Relaxed structures: KBaSb

In KBaSb, every Sb atom was replaced by P, As or Bi. Each began in the structure of KBaSb, and the atoms and the lattice relaxed within its symmetry.

KBaSb (F-43m), relaxed in HSE06 (our DFT code):
{"group": "F-43m", "cell": {"a": 8.243}, "sites": [["Ba", "4b", 0, 0, 0.5], ["K", "4a", 0, 0, 0], ["Sb", "4c", 0.25, 0.25, 0.25]]}

KBaSb (F-43m), relaxed in PBEsol (our DFT code):
{"group": "F-43m", "cell": {"a": 8.134}, "sites": [["Ba", "4b", 0, 0, 0.5], ["K", "4a", 0, 0, 0], ["Sb", "4c", 0.25, 0.25, 0.25]]}

KBaSb (F-43m), relaxed in LDA (VASP):
{"group": "F-43m", "cell": {"a": 8.028}, "sites": [["Ba", "4b", 0, 0, 0.5], ["K", "4a", 0, 0, 0], ["Sb", "4c", 0.25, 0.25, 0.25]]}

KBaSb (F-43m), relaxed in SOGGA (VASP):
{"group": "F-43m", "cell": {"a": 8.118}, "sites": [["Ba", "4b", 0, 0, 0.5], ["K", "4a", 0, 0, 0], ["Sb", "4c", 0.25, 0.25, 0.25]]}

KBaSb (F-43m), relaxed in LAK (VASP):
{"group": "F-43m", "cell": {"a": 8.32}, "sites": [["Ba", "4b", 0, 0, 0.5], ["K", "4a", 0, 0, 0], ["Sb", "4c", 0.25, 0.25, 0.25]]}

KBaSb (F-43m), relaxed in CAM-B3LYP (our DFT code):
{"group": "F-43m", "cell": {"a": 8.266}, "sites": [["Ba", "4b", 0, 0, 0.5], ["K", "4a", 0, 0, 0], ["Sb", "4c", 0.25, 0.25, 0.25]]}

KBaP (F-43m), relaxed in SOGGA (VASP):
{"group": "F-43m", "cell": {"a": 7.513}, "sites": [["Ba", "4b", 0, 0, 0.5], ["K", "4a", 0, 0, 0], ["P", "4c", 0.25, 0.25, 0.25]]}

KBaP (F-43m), relaxed in LAK (VASP):
{"group": "F-43m", "cell": {"a": 7.664}, "sites": [["Ba", "4b", 0, 0, 0.5], ["K", "4a", 0, 0, 0], ["P", "4c", 0.25, 0.25, 0.25]]}

KBaP (F-43m), relaxed in CAM-B3LYP (our DFT code):
{"group": "F-43m", "cell": {"a": 7.669}, "sites": [["Ba", "4b", 0, 0, 0.5], ["K", "4a", 0, 0, 0], ["P", "4c", 0.25, 0.25, 0.25]]}

KBaAs (F-43m), relaxed in HSE06 (our DFT code):
{"group": "F-43m", "cell": {"a": 7.811}, "sites": [["As", "4c", 0.25, 0.25, 0.25], ["Ba", "4b", 0, 0, 0.5], ["K", "4a", 0, 0, 0]]}

KBaAs (F-43m), relaxed in PBEsol (our DFT code):
{"group": "F-43m", "cell": {"a": 7.707}, "sites": [["As", "4c", 0.25, 0.25, 0.25], ["Ba", "4b", 0, 0, 0.5], ["K", "4a", 0, 0, 0]]}

KBaAs (F-43m), relaxed in LDA (VASP):
{"group": "F-43m", "cell": {"a": 7.604}, "sites": [["As", "4c", 0.25, 0.25, 0.25], ["Ba", "4b", 0, 0, 0.5], ["K", "4a", 0, 0, 0]]}

KBaAs (F-43m), relaxed in SOGGA (VASP):
{"group": "F-43m", "cell": {"a": 7.69}, "sites": [["As", "4c", 0.25, 0.25, 0.25], ["Ba", "4b", 0, 0, 0.5], ["K", "4a", 0, 0, 0]]}

KBaAs (F-43m), relaxed in LAK (VASP):
{"group": "F-43m", "cell": {"a": 7.856}, "sites": [["As", "4c", 0.25, 0.25, 0.25], ["Ba", "4b", 0, 0, 0.5], ["K", "4a", 0, 0, 0]]}

KBaAs (F-43m), relaxed in CAM-B3LYP (our DFT code):
{"group": "F-43m", "cell": {"a": 7.835}, "sites": [["As", "4c", 0.25, 0.25, 0.25], ["Ba", "4b", 0, 0, 0.5], ["K", "4a", 0, 0, 0]]}

KBaBi (F-43m), relaxed in PBEsol (our DFT code):
{"group": "F-43m", "cell": {"a": 8.266}, "sites": [["Ba", "4b", 0, 0, 0.5], ["Bi", "4c", 0.25, 0.25, 0.25], ["K", "4a", 0, 0, 0]]}

KBaBi (F-43m), relaxed in LDA (VASP):
{"group": "F-43m", "cell": {"a": 8.16}, "sites": [["Ba", "4b", 0, 0, 0.5], ["Bi", "4c", 0.25, 0.25, 0.25], ["K", "4a", 0, 0, 0]]}

KBaBi (F-43m), relaxed in SOGGA (VASP):
{"group": "F-43m", "cell": {"a": 8.244}, "sites": [["Ba", "4b", 0, 0, 0.5], ["Bi", "4c", 0.25, 0.25, 0.25], ["K", "4a", 0, 0, 0]]}

KBaBi (F-43m), relaxed in LAK (VASP):
{"group": "F-43m", "cell": {"a": 8.474}, "sites": [["Ba", "4b", 0, 0, 0.5], ["Bi", "4c", 0.25, 0.25, 0.25], ["K", "4a", 0, 0, 0]]}

KBaBi (F-43m), relaxed in CAM-B3LYP (our DFT code):
{"group": "F-43m", "cell": {"a": 8.382}, "sites": [["Ba", "4b", 0, 0, 0.5], ["Bi", "4c", 0.25, 0.25, 0.25], ["K", "4a", 0, 0, 0]]}

KBaAs (F-43m), held on the lattice of KBaSb, relaxed in HSE06 (our DFT code):
{"group": "F-43m", "cell": {"a": 8.243}, "sites": [["As", "4c", 0.25, 0.25, 0.25], ["Ba", "4b", 0, 0, 0.5], ["K", "4a", 0, 0, 0]]}

KBaAs (F-43m), held on the lattice of KBaSb, relaxed in PBEsol (our DFT code):
{"group": "F-43m", "cell": {"a": 8.134}, "sites": [["As", "4c", 0.25, 0.25, 0.25], ["Ba", "4b", 0, 0, 0.5], ["K", "4a", 0, 0, 0]]}

KBaAs (F-43m), held on the lattice of KBaSb, relaxed in r2SCAN (our DFT code):
{"group": "F-43m", "cell": {"a": 8.247}, "sites": [["As", "4c", 0.25, 0.25, 0.25], ["Ba", "4b", 0, 0, 0.5], ["K", "4a", 0, 0, 0]]}

KBaAs (F-43m), held on the lattice of KBaSb, relaxed in LDA (VASP):
{"group": "F-43m", "cell": {"a": 8.028}, "sites": [["As", "4c", 0.25, 0.25, 0.25], ["Ba", "4b", 0, 0, 0.5], ["K", "4a", 0, 0, 0]]}

KBaAs (F-43m), held on the lattice of KBaSb, relaxed in SOGGA (VASP):
{"group": "F-43m", "cell": {"a": 8.118}, "sites": [["As", "4c", 0.25, 0.25, 0.25], ["Ba", "4b", 0, 0, 0.5], ["K", "4a", 0, 0, 0]]}

KBaAs (F-43m), held on the lattice of KBaSb, relaxed in LAK (VASP):
{"group": "F-43m", "cell": {"a": 8.32}, "sites": [["As", "4c", 0.25, 0.25, 0.25], ["Ba", "4b", 0, 0, 0.5], ["K", "4a", 0, 0, 0]]}

KBaAs (F-43m), held on the lattice of KBaSb, relaxed in CAM-B3LYP (our DFT code):
{"group": "F-43m", "cell": {"a": 8.266}, "sites": [["As", "4c", 0.25, 0.25, 0.25], ["Ba", "4b", 0, 0, 0.5], ["K", "4a", 0, 0, 0]]}
